Relaxed structures: FeCoPt2B4

Biaxial strain was applied to FeCoPt2B4 in the (100) plane. Positive strain is tensile. Indices refer to the conventional cell of the ordered crystal (Pm). The atoms and the rest of the lattice relaxed, so that the only stress is the imposed one.

FeCoPt2B4 (Pm), -1.6% biaxial strain in the (100) plane, relaxed in LDA:
{"group": "Pm", "cell": {"a": 3.872, "b": 2.971, "c": 6.196, "beta": 90.19}, "sites": [["B", "1a", 0.1251, 0, 0.0192], ["B", "1a", 0.3774, 0, 0.423], ["B", "1b", 0.6216, 0.5, 0.4829], ["B", "1b", 0.8797, 0.5, 0.074], ["Co", "1a", 0.8763, 0, 0.3221], ["Fe", "1b", 0.3771, 0.5, 0.1811], ["Pt", "1a", 0.6226, 0, 0.8588], ["Pt", "1b", 0.1201, 0.5, 0.6389]]}

FeCoPt2B4 (Pm), -0.8% biaxial strain in the (100) plane, relaxed in LDA:
{"group": "Pm", "cell": {"a": 3.844, "b": 2.996, "c": 6.246, "beta": 90.16}, "sites": [["B", "1a", 0.125, 0, 0.0216], ["B", "1a", 0.3772, 0, 0.4232], ["B", "1b", 0.6216, 0.5, 0.4805], ["B", "1b", 0.8795, 0.5, 0.0735], ["Co", "1a", 0.8766, 0, 0.3222], ["Fe", "1b", 0.3776, 0.5, 0.1811], ["Pt", "1a", 0.6225, 0, 0.8601], ["Pt", "1b", 0.12, 0.5, 0.6377]]}

FeCoPt2B4 (Pm), +0.8% biaxial strain in the (100) plane, relaxed in LDA:
{"group": "Pm", "cell": {"a": 3.79, "b": 3.044, "c": 6.347, "beta": 90.1}, "sites": [["B", "1a", 0.1248, 0, 0.0265], ["B", "1a", 0.3769, 0, 0.4239], ["B", "1b", 0.6217, 0.5, 0.4757], ["B", "1b", 0.8793, 0.5, 0.0722], ["Co", "1a", 0.877, 0, 0.3223], ["Fe", "1b", 0.3781, 0.5, 0.1812], ["Pt", "1a", 0.6224, 0, 0.8627], ["Pt", "1b", 0.1198, 0.5, 0.6353]]}

FeCoPt2B4 (Pm), +1.6% biaxial strain in the (100) plane, relaxed in LDA:
{"group": "Pm", "cell": {"a": 3.765, "b": 3.068, "c": 6.397, "beta": 90.07}, "sites": [["B", "1a", 0.1248, 0, 0.0289], ["B", "1a", 0.3767, 0, 0.4244], ["B", "1b", 0.6217, 0.5, 0.4734], ["B", "1b", 0.8792, 0.5, 0.0714], ["Co", "1a", 0.8769, 0, 0.3224], ["Fe", "1b", 0.3783, 0.5, 0.1812], ["Pt", "1a", 0.6226, 0, 0.8641], ["Pt", "1b", 0.1199, 0.5, 0.6341]]}

FeCoPt2B4 (Pm), +1.6% biaxial strain in the (100) plane, other dimensions held, relaxed in LDA:
{"group": "Pm", "cell": {"a": 3.817, "b": 3.068, "c": 6.397, "beta": 90.14}, "sites": [["B", "1a", 0.1249, 0, 0.0281], ["B", "1a", 0.3767, 0, 0.4238], ["B", "1b", 0.6217, 0.5, 0.4743], ["B", "1b", 0.8791, 0.5, 0.0721], ["Co", "1a", 0.8761, 0, 0.3226], ["Fe", "1b", 0.3772, 0.5, 0.1812], ["Pt", "1a", 0.6236, 0, 0.8648], ["Pt", "1b", 0.1207, 0.5, 0.6332]]}
